Crystal record: Cs2ZrBr6 (Fm-3m)

Cs2ZrBr6 was modelled from Rb2ZrCl6 (Fm-3m) by replacing Rb by Cs, then replacing Cl by Br.

Our DFT code relaxed the cell in r2SCAN, with our DFT code's soft PAW datasets, plane waves to 500 eV, Gaussian smearing of 0.02 eV. That geometry also served for G0W0@PBE (VASP). A copy was also relaxed with PBEsol (our DFT code).

Computing times, on virtual CPUs of a shared Intel Xeon (Granite Rapids) server
Method | k-points | One run
r2SCAN (our DFT code) | 4×4×4 | 43 s on 1 CPU
PBEsol (our DFT code) | 4×4×4 | 26 s on 1 CPU
TPSS (VASP) | 4×4×4 | not given
HSE06@PBE (GPAW) | 2×2×2 | not given
G0W0@PBE (VASP) | 2×2×2 | not given
One run is the wall time to compute the 9-atom cell from scratch, at fixed geometry with those k-points, plus any analysis of its bands, orbitals and charges, which differs between methods.

The G0W0@PBE gap is rough, as its k-mesh is coarse. The formation energy's elemental references include the Br2 molecule.

Property | r2SCAN | G0W0@PBE | PBEsol
Band gap (eV) | 3.17 | 5.10 | 2.72
Formation energy (eV/atom) | −2.050 | n/a | −1.834
Volume per atom (Å³) | 36.90 | n/a | 34.95
Mean static permittivity | 6.6 | n/a | 7.8

In r2SCAN the gap is nearly direct; the valence edge is mainly Br p; the conduction edge is mainly Zr d. TPSS in the program VASP disagrees on the volume per atom, giving 40.52 Å³. LDA in the program GPAW disagrees on the volume per atom, giving 31.99 Å³.

The measured lattice constant a is 10.89 Å (Abfalterer et al., 2020), while r2SCAN gives 10.993 Å. The measured optical gap is 3.76 eV (Abfalterer et al., 2020; an optical onset is not the band gap; on nanostructures), while G0W0@PBE gives 5.10 eV.

At 0 K, r2SCAN finds no imaginary vibration at the zone centre.

The crystal is cubic (Fm-3m). Its primitive cell in POSCAR format:
Cs2ZrBr6
1.0
0 5.4965 5.4965
5.4965 0 5.4965
5.4965 5.4965 0
Br Cs Zr
6 2 1
Direct
0.7599 0.2401 0.7599
0.2401 0.2401 0.7599
0.7599 0.7599 0.2401
0.2401 0.7599 0.2401
0.2401 0.7599 0.7599
0.7599 0.2401 0.2401
0.75 0.75 0.75
0.25 0.25 0.25
0 0 0